Tetragonal YScIn6 from first principles

The starting structure is a calculated one from the Alexandria database (agm005757978).

How was it computed?
We optimised the atoms and lattice with plane-wave r2SCAN in VASP, keeping the symmetry. For comparison we relaxed it with PBEsol (Quantum ESPRESSO), the machine-learned potential PET-MAD-S 1.6 and LDA (VASP).

Computing times, on virtual CPUs of a shared Intel Xeon server
Method | k-points | One run
r2SCAN (VASP) | 9×9×4 | not given
r2SCAN (GPAW) | 9×9×4 | 2.3 min on 8 CPUs
PBEsol (Quantum ESPRESSO) | 9×9×4 | not given
LDA (VASP) | 9×9×4 | not given
rSCAN (GPAW) | 9×9×4 | 2.1 min on 8 CPUs
mBEEF (VASP) | 9×9×4 | not given
HSE06 (VASP) | 8×8×4 | not given
HSE12s (VASP) | 8×8×4 | not given
PET-MAD-S 1.6 | n/a | under 1 s on 1 CPU
One run is the wall time to compute the 8-atom cell from scratch, at fixed geometry with those k-points, plus any analysis of its bands, orbitals and charges, which differs between methods. HSE06 (VASP) takes its exact exchange from every second k-point along each axis.

The density of states is a broadened average over interpolated bands, and can be 20% or more from the value at the Fermi level itself.

Where are the atoms?
Tetragonal, P4/mmm (No. 123), with a = 4.562 Å, c = 9.120 Å
Sc 1b (0, 0, 1/2)
Y 1a (0, 0, 0)
In 1c (1/2, 1/2, 0), 1d (1/2, 1/2, 1/2), 4i (0, 1/2, 0.258)

What is known of its stability?
At 0 K, PET-MAD-S 1.6 finds no imaginary vibration in a supercell of 32 atoms.

What does the calculation predict?
Property | Method and value
Formation energy (eV/atom) | r2SCAN gives −0.470, PBEsol gives −0.431, PET-MAD-S 1.6 gives −0.469
Volume per atom (Å³) | r2SCAN gives 23.73, PBEsol gives 22.93, PET-MAD-S 1.6 gives 23.56, LDA gives 22.18
Bulk modulus (GPa) | PET-MAD-S 1.6 gives 55
Density of states at E_F (states/eV per atom) | r2SCAN gives 0.43, PBEsol gives 0.45, LDA gives 0.45

It has no band gap in r2SCAN. It has none in HSE06 or HSE12s either.